Relaxed structures: K2SnSe3

One point defect at a time was put into K2SnSe3: K vacancy (6-fold site); Sn vacancy; Se interstitial. The perfect cell has 36 atoms. Its lattice was held, and the atoms relaxed.

K2SnSe3 (P-1), relaxed in HSE06:
{"group": "P-1", "cell": {"a": 6.975, "b": 7.728, "c": 8.794, "alpha": 76.79, "beta": 75.12, "gamma": 67.55}, "sites": [["K", "2i", 0.1144, 0.2086, 0.102], ["K", "2i", 0.3547, 0.5327, 0.3143], ["Se", "2i", 0.154, 0.3998, 0.7143], ["Se", "2i", 0.2694, 0.9588, 0.454], ["Se", "2i", 0.3585, 0.8131, 0.9205], ["Sn", "2i", 0.3498, 0.0626, 0.6862]]}

A neutral K vacancy (6-fold site) in K2SnSe3 (P-1), 36-atom cell, spin-polarized, relaxed in HSE06:
35
Lattice="0.6883 5.8484 -8.4447 1.7925 -8.433 -8.3522 -9.9097 -7.1639 0.0367" pbc="T T T"
K -5.705 -7.973 -15.925
Se 1.207 -4.925 -14.517
Sn 0.697 -2.548 -14.121
Se -5.719 -5.199 -13.818
Se -4.758 -9.565 -13.201
Se -1.589 -2.432 -12.889
Se -7.912 -8.615 -12.092
K -0.163 -5.403 -11.514
Sn -3.451 -8.329 -11.364
Se -4.042 -5.868 -11.362
Sn -0.307 -1.285 -10.952
K -7.332 -5.478 -10.691
Se -0.732 1.147 -10.66
Se -3.483 -9.613 -9.259
K -3.78 -3.086 -9.316
K -6.826 -10.116 -9.234
Se -0.381 -2.841 -9.02
Se -7.509 -2.659 -8.924
Se -4.011 -0.068 -8.035
Se -6.845 -7.261 -7.55
Se 0.013 -6.828 -7.599
K -0.734 0.302 -7.393
K -3.472 -6.953 -7.346
Se -3.851 -3.856 -6.016
Sn -4.235 -1.4 -5.986
K -7.289 -4.367 -5.739
Sn -6.923 -8.582 -5.46
K -0.557 -4.231 -5.544
Se 0.647 -1.108 -4.452
Se -2.901 -0.255 -4.042
Se -5.622 -7.361 -3.603
K -4.767 -4.117 -2.586
Sn -7.946 -7.088 -2.477
Se -8.375 -4.657 -2.417
K -1.727 -1.433 -0.884

A neutral K vacancy (6-fold site) in K2SnSe3 (P-1), 36-atom cell, spin-polarized, relaxed in PBEsol:
35
Lattice="0.6665 5.6359 -8.2371 1.7703 -8.3527 -8.3018 -9.6572 -6.9979 -0.035" pbc="T T T"
K -5.475 -7.964 -15.744
Se 1.175 -5.077 -14.197
Sn 0.699 -2.671 -13.912
Se -4.627 -9.499 -12.939
Se -1.6 -2.482 -12.689
Se -7.609 -8.565 -11.983
K -0.296 -5.444 -11.215
Sn -3.27 -8.392 -11.001
K -6.969 -5.419 -10.754
Sn -0.269 -1.331 -10.773
Se -3.687 -5.958 -10.731
Se -0.657 1.115 -10.55
K -3.746 -3.058 -9.176
K -6.673 -10.007 -9.073
Se -3.333 -9.813 -8.971
Se -0.41 -2.853 -8.807
Se -7.251 -2.714 -8.79
Se -3.874 -0.042 -7.866
Se -6.781 -6.982 -7.702
Se 0.078 -6.8 -7.654
K -3.405 -6.881 -7.435
K -0.627 0.27 -7.339
Se -3.722 -3.873 -5.949
Sn -4.086 -1.413 -5.816
Se -6.655 -10.848 -5.747
Sn -6.926 -8.388 -5.662
K -7.055 -4.303 -5.722
K -0.434 -4.212 -5.598
Se 0.454 -1.032 -4.422
Se -5.482 -7.268 -3.792
Se -2.723 -0.371 -3.839
K -4.629 -4.087 -2.656
Sn -7.759 -6.917 -2.571
Se -8.133 -4.474 -2.471
K -1.636 -1.506 -0.824

A neutral K vacancy (6-fold site) in K2SnSe3 (P-1), 36-atom cell, spin-polarized, relaxed in r2SCAN:
35
Lattice="0.6794 5.7301 -8.2729 1.795 -8.4154 -8.2861 -9.8506 -7.0833 -0.0142" pbc="T T T"
K -5.683 -8.008 -15.703
Se 1.185 -5.033 -14.296
Sn 0.676 -2.646 -13.958
Se -5.661 -5.235 -13.698
Se -4.718 -9.612 -13.012
Se -1.61 -2.501 -12.712
Se -7.86 -8.574 -12.001
K -0.199 -5.464 -11.276
Sn -3.391 -8.366 -11.179
Se -3.975 -5.899 -11.164
Sn -0.31 -1.329 -10.784
K -7.275 -5.483 -10.59
Se -0.74 1.105 -10.504
K -6.772 -10.086 -9.165
K -3.749 -3.099 -9.229
Se -3.425 -9.648 -9.07
Se -0.376 -2.885 -8.841
Se -7.412 -2.715 -8.743
Se -4.013 -0.072 -7.945
Se -6.861 -7.18 -7.583
Se 0.019 -6.825 -7.634
K -3.474 -6.897 -7.318
K -0.737 0.254 -7.246
Se -3.801 -3.89 -5.959
Sn -4.206 -1.436 -5.911
K -7.238 -4.368 -5.697
Sn -6.896 -8.505 -5.49
K -0.49 -4.247 -5.543
Se 0.626 -1.158 -4.375
Se -2.85 -0.297 -3.96
Se -5.578 -7.252 -3.652
K -4.75 -4.065 -2.593
Sn -7.89 -7.013 -2.47
Se -8.353 -4.588 -2.414
K -1.674 -1.471 -0.912

A neutral Sn vacancy in K2SnSe3 (P-1), 36-atom cell, relaxed in HSE06:
35
Lattice="0.6883 5.8484 -8.4447 1.7925 -8.433 -8.3522 -9.9097 -7.1639 0.0367" pbc="T T T"
K -5.814 -8.182 -15.867
Se 0.943 -5.062 -14.431
K -2.557 -5.444 -14.301
Sn 0.585 -2.631 -14.134
Se -5.036 -9.73 -13.059
Se -1.721 -2.449 -12.952
Se -8.021 -8.776 -12.085
Se -1.404 -8.33 -11.999
K -7.303 -5.567 -11.072
K 0.228 -5.377 -11.046
Sn -0.409 -1.282 -11.019
Se -0.774 1.164 -10.844
Se -3.095 -7.955 -10.425
K -6.363 -9.995 -9.414
Se -7.422 -2.798 -9.217
K -3.983 -2.623 -9.128
Se -0.643 -2.75 -9.04
Se -3.092 -9.773 -8.95
Se -6.818 -7.043 -7.822
Se 0.01 -6.915 -7.601
Se -4.145 0.247 -7.617
K -0.785 0.337 -7.595
K -3.434 -6.722 -7.233
Se -6.696 -10.894 -5.874
K -7.375 -4.258 -5.868
Se -3.713 -3.574 -5.949
Sn -7.06 -8.451 -5.793
K -0.412 -4.057 -5.82
Sn -4.544 -1.225 -5.617
Se 0.539 -0.87 -4.701
Se -5.686 -7.348 -3.869
K -4.851 -3.974 -2.776
Sn -7.96 -7.081 -2.682
Se -8.269 -4.659 -2.351
K -1.58 -1.472 -0.909

A neutral Sn vacancy in K2SnSe3 (P-1), 36-atom cell, relaxed in PBEsol:
35
Lattice="0.6665 5.6359 -8.2371 1.7703 -8.3527 -8.3018 -9.6572 -6.9979 -0.035" pbc="T T T"
K -5.662 -8.147 -15.705
Se 0.954 -5.182 -14.196
K -2.445 -5.547 -14.096
Sn 0.588 -2.744 -13.944
Se -4.898 -9.638 -12.907
Se -1.706 -2.578 -12.706
Se -7.704 -8.596 -12.056
K -7.111 -5.449 -10.917
K 0.159 -5.417 -10.871
Sn -0.329 -1.344 -10.833
Se -0.767 1.097 -10.658
Se -2.951 -7.879 -10.4
K -6.357 -9.871 -9.282
Se -7.203 -2.824 -8.959
K -3.791 -2.676 -9.047
Se -3.069 -9.649 -8.865
Se -0.461 -2.823 -8.838
Se -6.74 -6.902 -7.807
Se -0.024 -6.84 -7.651
Se -4.015 0.2 -7.625
K -0.69 0.246 -7.46
K -3.393 -6.694 -7.197
Se -6.502 -10.772 -5.859
Se -3.637 -3.649 -5.922
Sn -6.917 -8.331 -5.774
K -7.14 -4.228 -5.786
K -0.381 -4.138 -5.719
Sn -4.402 -1.27 -5.607
Se 0.437 -0.974 -4.552
Se -5.498 -7.191 -3.892
Se -2.997 0.028 -3.636
Sn -7.765 -6.922 -2.663
K -4.752 -3.871 -2.727
Se -8.076 -4.487 -2.404
K -1.557 -1.473 -0.891

A neutral Sn vacancy in K2SnSe3 (P-1), 36-atom cell, relaxed in r2SCAN:
35
Lattice="0.6794 5.7301 -8.2729 1.795 -8.4154 -8.2861 -9.8506 -7.0833 -0.0142" pbc="T T T"
K -5.802 -8.179 -15.669
Se 0.969 -5.156 -14.227
K -2.506 -5.541 -14.109
Sn 0.586 -2.726 -13.958
Se -4.981 -9.75 -12.911
Se -1.706 -2.567 -12.718
Se -7.941 -8.669 -12.021
Se -1.343 -8.328 -11.924
K -7.262 -5.52 -10.913
K 0.159 -5.432 -10.841
Sn -0.368 -1.318 -10.83
Se -0.795 1.123 -10.664
Se -3.04 -7.91 -10.347
K -6.348 -9.946 -9.378
K -3.884 -2.687 -9.087
Se -7.345 -2.817 -8.997
Se -3.078 -9.707 -8.837
Se -0.524 -2.783 -8.836
Se -6.848 -7 -7.819
Se -0.019 -6.904 -7.614
Se -4.134 0.2 -7.613
K -0.771 0.288 -7.433
K -3.465 -6.721 -7.142
Se -6.614 -10.852 -5.856
Se -3.686 -3.63 -5.913
Sn -7.043 -8.417 -5.785
K -7.301 -4.283 -5.809
K -0.387 -4.133 -5.728
Sn -4.512 -1.274 -5.599
Se 0.502 -0.969 -4.588
Se -5.657 -7.248 -3.891
Sn -7.922 -7.004 -2.657
K -4.851 -3.946 -2.706
Se -8.263 -4.58 -2.372
K -1.561 -1.482 -0.946

A neutral Se interstitial in K2SnSe3 (P-1), 36-atom cell, relaxed in HSE06:
37
Lattice="0.6883 5.8484 -8.4447 1.7925 -8.433 -8.3522 -9.9097 -7.1639 0.0367" pbc="T T T"
K -5.78 -8.143 -16.019
Se -0.408 -4.943 -15.54
Sn 0.581 -2.692 -14.178
K -3.068 -5.774 -13.949
Se 1.346 -5.107 -13.828
Se -4.715 -9.458 -13.054
Se -1.638 -2.464 -12.919
Se -7.941 -8.642 -12.187
Sn -3.354 -8.46 -11.066
K -7.06 -5.556 -11.04
Sn -0.287 -1.241 -11.043
Se -0.693 1.195 -10.877
K -0.219 -5.465 -10.823
Se -3.706 -6.036 -10.675
K -6.887 -10.091 -9.288
K -3.86 -2.966 -9.316
Se -7.362 -2.745 -9.163
Se -3.484 -9.986 -9.13
Se -0.469 -2.653 -9.009
Se -4.141 0.05 -7.882
Se -6.948 -7.066 -7.793
Se 0.122 -7.03 -7.685
K -0.73 0.467 -7.607
K -3.513 -7.025 -7.469
Se -6.951 -10.97 -6.001
Se -3.786 -3.801 -6.005
K -7.082 -4.35 -5.87
Sn -4.224 -1.368 -5.869
Sn -7.173 -8.515 -5.808
K -0.429 -4.247 -5.755
Se 0.492 -0.935 -4.631
Se -2.895 -0.141 -3.984
Se -5.69 -7.477 -3.918
Sn -7.93 -7.1 -2.695
K -4.711 -4.294 -2.601
Se -8.283 -4.664 -2.486
K -1.387 -1.47 -1.357

A neutral Se interstitial in K2SnSe3 (P-1), 36-atom cell, relaxed in PBEsol:
37
Lattice="0.6665 5.6359 -8.2371 1.7703 -8.3527 -8.3018 -9.6572 -6.9979 -0.035" pbc="T T T"
K -5.605 -8.129 -15.821
Se -0.582 -4.901 -15.509
Sn 0.542 -2.848 -14.043
K -2.958 -5.86 -13.708
Se 1.263 -5.282 -13.716
Se -4.62 -9.451 -12.868
Se -1.652 -2.596 -12.704
Se -7.682 -8.6 -12.122
Sn -3.228 -8.413 -10.904
K -6.888 -5.526 -10.911
Sn -0.266 -1.329 -10.869
K -0.193 -5.416 -10.718
Se -0.658 1.119 -10.705
Se -3.605 -5.99 -10.513
K -6.75 -9.972 -9.213
K -3.721 -2.979 -9.174
Se -3.418 -9.963 -8.941
Se -7.085 -2.798 -8.942
Se -0.433 -2.705 -8.796
Se -6.756 -6.953 -7.807
Se -4.02 0.041 -7.767
Se 0.13 -6.892 -7.713
K -0.687 0.421 -7.484
K -3.401 -6.948 -7.378
Se -6.75 -10.857 -5.982
Se -3.678 -3.856 -5.925
Sn -6.969 -8.396 -5.808
K -6.94 -4.331 -5.816
Sn -4.109 -1.421 -5.778
K -0.39 -4.258 -5.714
Se 0.443 -0.986 -4.535
Se -5.453 -7.313 -3.944
Se -2.758 -0.164 -3.898
Sn -7.689 -6.943 -2.7
K -4.599 -4.19 -2.632
Se -8.089 -4.505 -2.527
K -1.224 -1.423 -1.355

A neutral Se interstitial in K2SnSe3 (P-1), 36-atom cell, relaxed in r2SCAN:
37
Lattice="0.6794 5.7301 -8.2729 1.795 -8.4154 -8.2861 -9.8506 -7.0833 -0.0142" pbc="T T T"
K -5.777 -8.168 -15.784
Se -0.36 -5.04 -15.349
Sn 0.566 -2.83 -14.026
K -3.037 -5.811 -13.807
Se 1.413 -5.236 -13.598
Se -4.687 -9.521 -12.896
Se -1.639 -2.596 -12.714
Se -7.891 -8.607 -12.109
Sn -3.332 -8.44 -10.928
K -7.056 -5.546 -10.9
Sn -0.281 -1.305 -10.868
K -0.248 -5.477 -10.687
Se -0.71 1.13 -10.699
Se -3.723 -6.018 -10.554
K -6.831 -10.056 -9.255
K -3.798 -2.988 -9.241
Se -3.442 -9.961 -8.976
Se -7.289 -2.787 -8.955
Se -0.434 -2.705 -8.816
Se -6.931 -7.03 -7.792
Se -4.14 0.034 -7.829
Se 0.092 -7.01 -7.692
K -3.514 -6.97 -7.353
K -0.715 0.403 -7.437
Se -6.891 -10.933 -5.985
Se -3.723 -3.823 -5.952
Sn -7.131 -8.479 -5.8
K -7.011 -4.349 -5.842
Sn -4.2 -1.394 -5.818
K -0.395 -4.283 -5.717
Se 0.482 -1.01 -4.529
Se -5.635 -7.385 -3.93
Se -2.882 -0.106 -3.946
Sn -7.867 -7.029 -2.67
K -4.706 -4.225 -2.61
Se -8.242 -4.59 -2.483
K -1.338 -1.453 -1.396
